Relaxed structures: CdZnS2

In CdZnS2, every S atom was replaced by Se or Te. Each began in the structure of CdZnS2, and the atoms and the lattice relaxed within its symmetry.

CdZnS2 (P3m1), relaxed in r2SCAN (our DFT code):
{"group": "P3m1", "cell": {"a": 3.965, "c": 19.732}, "sites": [["Cd", "1a", 0, 0, 0.3437], ["Cd", "1c", "2/3", "1/3", 0.1644], ["Cd", "1c", "2/3", "1/3", 0.8312], ["S", "1a", 0, 0, 0.472], ["S", "1a", 0, 0, 0.7802], ["S", "1b", "1/3", "2/3", 0.1135], ["S", "1b", "1/3", "2/3", 0.6269], ["S", "1c", "2/3", "1/3", 0.2921], ["S", "1c", "2/3", "1/3", 0.9595], ["Zn", "1a", 0, 0, 0.6625], ["Zn", "1b", "1/3", "2/3", 0.5086], ["Zn", "1b", "1/3", "2/3", 0.9956]]}

CdZnS2 (P3m1), relaxed in PBEsol+D3 (SIESTA):
{"group": "P3m1", "cell": {"a": 3.927, "c": 19.506}, "sites": [["Cd", "1a", 0, 0, 0.3434], ["Cd", "1c", "2/3", "1/3", 0.1645], ["Cd", "1c", "2/3", "1/3", 0.8313], ["S", "1a", 0, 0, 0.4716], ["S", "1a", 0, 0, 0.7808], ["S", "1b", "1/3", "2/3", 0.1142], ["S", "1b", "1/3", "2/3", 0.627], ["S", "1c", "2/3", "1/3", 0.2922], ["S", "1c", "2/3", "1/3", 0.9595], ["Zn", "1a", 0, 0, 0.6622], ["Zn", "1b", "1/3", "2/3", 0.5079], ["Zn", "1b", "1/3", "2/3", 0.9954]]}

CdZnSe2 (P3m1), relaxed in r2SCAN (our DFT code):
{"group": "P3m1", "cell": {"a": 4.155, "c": 20.639}, "sites": [["Cd", "1a", 0, 0, 0.3428], ["Cd", "1c", "2/3", "1/3", 0.1646], ["Cd", "1c", "2/3", "1/3", 0.8314], ["Se", "1a", 0, 0, 0.4709], ["Se", "1a", 0, 0, 0.7812], ["Se", "1b", "1/3", "2/3", 0.1145], ["Se", "1b", "1/3", "2/3", 0.6268], ["Se", "1c", "2/3", "1/3", 0.2922], ["Se", "1c", "2/3", "1/3", 0.9595], ["Zn", "1a", 0, 0, 0.6627], ["Zn", "1b", "1/3", "2/3", 0.5077], ["Zn", "1b", "1/3", "2/3", 0.9958]]}

CdZnSe2 (P3m1), relaxed in PBE (our DFT code):
{"group": "P3m1", "cell": {"a": 4.206, "c": 20.825}, "sites": [["Cd", "1a", 0, 0, 0.3422], ["Cd", "1c", "2/3", "1/3", 0.1645], ["Cd", "1c", "2/3", "1/3", 0.8312], ["Se", "1a", 0, 0, 0.4705], ["Se", "1a", 0, 0, 0.7817], ["Se", "1b", "1/3", "2/3", 0.1151], ["Se", "1b", "1/3", "2/3", 0.6269], ["Se", "1c", "2/3", "1/3", 0.2923], ["Se", "1c", "2/3", "1/3", 0.9595], ["Zn", "1a", 0, 0, 0.6629], ["Zn", "1b", "1/3", "2/3", 0.5073], ["Zn", "1b", "1/3", "2/3", 0.996]]}

CdZnSe2 (P3m1), relaxed in LDA (VASP):
{"group": "P3m1", "cell": {"a": 4.085, "c": 20.294}, "sites": [["Cd", "1a", 0, 0, 0.343], ["Cd", "1c", "2/3", "1/3", 0.1649], ["Cd", "1c", "2/3", "1/3", 0.8316], ["Se", "1a", 0, 0, 0.4709], ["Se", "1a", 0, 0, 0.7812], ["Se", "1b", "1/3", "2/3", 0.1145], ["Se", "1b", "1/3", "2/3", 0.6269], ["Se", "1c", "2/3", "1/3", 0.2922], ["Se", "1c", "2/3", "1/3", 0.9596], ["Zn", "1a", 0, 0, 0.6625], ["Zn", "1b", "1/3", "2/3", 0.5073], ["Zn", "1b", "1/3", "2/3", 0.9955]]}

CdZnSe2 (P3m1), relaxed in PBEsol+D3 (SIESTA):
{"group": "P3m1", "cell": {"a": 4.124, "c": 20.438}, "sites": [["Cd", "1a", 0, 0, 0.3426], ["Cd", "1c", "2/3", "1/3", 0.1647], ["Cd", "1c", "2/3", "1/3", 0.8315], ["Se", "1a", 0, 0, 0.4705], ["Se", "1a", 0, 0, 0.7818], ["Se", "1b", "1/3", "2/3", 0.1152], ["Se", "1b", "1/3", "2/3", 0.627], ["Se", "1c", "2/3", "1/3", 0.2922], ["Se", "1c", "2/3", "1/3", 0.9594], ["Zn", "1a", 0, 0, 0.6623], ["Zn", "1b", "1/3", "2/3", 0.5071], ["Zn", "1b", "1/3", "2/3", 0.9956]]}

CdZnTe2 (P3m1), relaxed in r2SCAN (our DFT code):
{"group": "P3m1", "cell": {"a": 4.466, "c": 22.134}, "sites": [["Cd", "1a", 0, 0, 0.3414], ["Cd", "1c", "2/3", "1/3", 0.165], ["Cd", "1c", "2/3", "1/3", 0.8317], ["Te", "1a", 0, 0, 0.469], ["Te", "1a", 0, 0, 0.7828], ["Te", "1b", "1/3", "2/3", 0.1161], ["Te", "1b", "1/3", "2/3", 0.6266], ["Te", "1c", "2/3", "1/3", 0.2922], ["Te", "1c", "2/3", "1/3", 0.9593], ["Zn", "1a", 0, 0, 0.6634], ["Zn", "1b", "1/3", "2/3", 0.5063], ["Zn", "1b", "1/3", "2/3", 0.9962]]}

CdZnTe2 (P3m1), relaxed in LDA (VASP):
{"group": "P3m1", "cell": {"a": 4.381, "c": 21.698}, "sites": [["Cd", "1a", 0, 0, 0.3415], ["Cd", "1c", "2/3", "1/3", 0.1652], ["Cd", "1c", "2/3", "1/3", 0.8319], ["Te", "1a", 0, 0, 0.469], ["Te", "1a", 0, 0, 0.7829], ["Te", "1b", "1/3", "2/3", 0.1161], ["Te", "1b", "1/3", "2/3", 0.6266], ["Te", "1c", "2/3", "1/3", 0.2923], ["Te", "1c", "2/3", "1/3", 0.9594], ["Zn", "1a", 0, 0, 0.6633], ["Zn", "1b", "1/3", "2/3", 0.506], ["Zn", "1b", "1/3", "2/3", 0.9959]]}

CdZnTe2 (P3m1), relaxed in PBEsol+D3 (SIESTA):
{"group": "P3m1", "cell": {"a": 4.429, "c": 21.847}, "sites": [["Cd", "1a", 0, 0, 0.3409], ["Cd", "1c", "2/3", "1/3", 0.1653], ["Cd", "1c", "2/3", "1/3", 0.832], ["Te", "1a", 0, 0, 0.4683], ["Te", "1a", 0, 0, 0.7838], ["Te", "1b", "1/3", "2/3", 0.1171], ["Te", "1b", "1/3", "2/3", 0.6266], ["Te", "1c", "2/3", "1/3", 0.2925], ["Te", "1c", "2/3", "1/3", 0.9594], ["Zn", "1a", 0, 0, 0.663], ["Zn", "1b", "1/3", "2/3", 0.5052], ["Zn", "1b", "1/3", "2/3", 0.9959]]}

CdZnSe2 (P3m1), held on the lattice of CdZnS2, relaxed in r2SCAN (our DFT code):
{"group": "P3m1", "cell": {"a": 3.965, "c": 19.733}, "sites": [["Cd", "1a", 0, 0, 0.345], ["Cd", "1c", "2/3", "1/3", 0.1654], ["Cd", "1c", "2/3", "1/3", 0.8324], ["Se", "1a", 0, 0, 0.4724], ["Se", "1a", 0, 0, 0.7799], ["Se", "1b", "1/3", "2/3", 0.1129], ["Se", "1b", "1/3", "2/3", 0.6271], ["Se", "1c", "2/3", "1/3", 0.2922], ["Se", "1c", "2/3", "1/3", 0.9599], ["Zn", "1a", 0, 0, 0.6613], ["Zn", "1b", "1/3", "2/3", 0.5075], ["Zn", "1b", "1/3", "2/3", 0.994]]}

CdZnSe2 (P3m1), held on the lattice of CdZnS2, relaxed in PBE (our DFT code):
{"group": "P3m1", "cell": {"a": 4.007, "c": 19.868}, "sites": [["Cd", "1a", 0, 0, 0.3444], ["Cd", "1c", "2/3", "1/3", 0.1653], ["Cd", "1c", "2/3", "1/3", 0.8322], ["Se", "1a", 0, 0, 0.4722], ["Se", "1a", 0, 0, 0.7804], ["Se", "1b", "1/3", "2/3", 0.1135], ["Se", "1b", "1/3", "2/3", 0.6272], ["Se", "1c", "2/3", "1/3", 0.2923], ["Se", "1c", "2/3", "1/3", 0.9599], ["Zn", "1a", 0, 0, 0.6614], ["Zn", "1b", "1/3", "2/3", 0.5071], ["Zn", "1b", "1/3", "2/3", 0.9941]]}

CdZnSe2 (P3m1), held on the lattice of CdZnS2, relaxed in LDA (VASP):
{"group": "P3m1", "cell": {"a": 3.896, "c": 19.411}, "sites": [["Cd", "1a", 0, 0, 0.3455], ["Cd", "1c", "2/3", "1/3", 0.1656], ["Cd", "1c", "2/3", "1/3", 0.8326], ["Se", "1a", 0, 0, 0.4728], ["Se", "1a", 0, 0, 0.7797], ["Se", "1b", "1/3", "2/3", 0.1126], ["Se", "1b", "1/3", "2/3", 0.6272], ["Se", "1c", "2/3", "1/3", 0.2922], ["Se", "1c", "2/3", "1/3", 0.96], ["Zn", "1a", 0, 0, 0.661], ["Zn", "1b", "1/3", "2/3", 0.5073], ["Zn", "1b", "1/3", "2/3", 0.9935]]}

CdZnSe2 (P3m1), held on the lattice of CdZnS2, relaxed in PBEsol+D3 (SIESTA):
{"group": "P3m1", "cell": {"a": 3.927, "c": 19.507}, "sites": [["Cd", "1a", 0, 0, 0.3448], ["Cd", "1c", "2/3", "1/3", 0.1654], ["Cd", "1c", "2/3", "1/3", 0.8323], ["Se", "1a", 0, 0, 0.4722], ["Se", "1a", 0, 0, 0.7804], ["Se", "1b", "1/3", "2/3", 0.1134], ["Se", "1b", "1/3", "2/3", 0.6275], ["Se", "1c", "2/3", "1/3", 0.2922], ["Se", "1c", "2/3", "1/3", 0.9597], ["Zn", "1a", 0, 0, 0.6611], ["Zn", "1b", "1/3", "2/3", 0.5071], ["Zn", "1b", "1/3", "2/3", 0.9938]]}
